Crystal record: LiNiO6Br (P312)

LiNiO6Br was derived from LiNiO6I (P312; itself made from NaNiO6I by substitution) by replacing I by Br.

Method
Structure relaxed by PBE in the program VASP. Also run on that structure: G0W0@PBE (VASP) and r2SCAN (Quantum ESPRESSO). Relaxed separately: the machine-learned potential SevenNet-l3i5.

Computing times, on virtual CPUs of a shared server
Method | k-points | One run
PBE (VASP) | 6×6×6 | not given
r2SCAN (Quantum ESPRESSO) | 6×6×6 | 4.7 min on 6 CPUs
HSEsol (VASP) | 4×4×3 | not given
G0W0@PBE (VASP) | 3×3×3 | not given
SevenNet-l3i5 | n/a | under 1 s on 1 CPU
One run is the wall time to compute the 9-atom cell from scratch, at fixed geometry with those k-points, plus any analysis of its bands, orbitals and charges, which differs between methods.

The G0W0@PBE gap is rough, as its k-mesh is coarse. The properties listed below are for a state with no moment on Ni. The formation energy's elemental references include the Br2 molecule.

Structure
The crystal is trigonal (P312). Its primitive cell in extended XYZ format, in Å:
9
Lattice="4.8291 0 0 -2.4145 4.1821 0 0 0 4.7833" pbc="T T T"
Li 0 2.788 0
O 1.496 0.13 3.424
O 3.05 2.822 1.359
O 0.861 1.231 1.359
O 3.333 0.13 1.359
O 3.969 1.231 3.424
O 1.779 2.822 3.424
Ni 2.415 1.394 2.392
Br 0 0 2.392

Li has 6 O at 2.24 Å; Ni has 6 O at 1.87 Å; Br has 6 O at 1.82 Å.

Properties
Property | Method and value
Band gap (eV) | PBE gives 1.00, G0W0@PBE gives 2.10, r2SCAN gives 1.20
Formation energy (eV/atom) | PBE gives −0.357
Volume per atom (Å³) | PBE gives 10.73, SevenNet-l3i5 gives 10.84
Bulk modulus (GPa) | SevenNet-l3i5 gives 59
Highest TO phonon at Γ (cm⁻¹) | PBE gives 643, SevenNet-l3i5 gives 634

In PBE the gap is indirect; the valence edge is mainly O p and Ni d; the conduction edge is mainly O p and Ni d. In Quantum ESPRESSO, PBE gives a formation energy of −0.305 eV/atom. The hybrid HSEsol in the program VASP disagrees on the band gap, giving 2.71 eV.

Stability
At 0 K, PBE finds no imaginary vibration at the zone centre.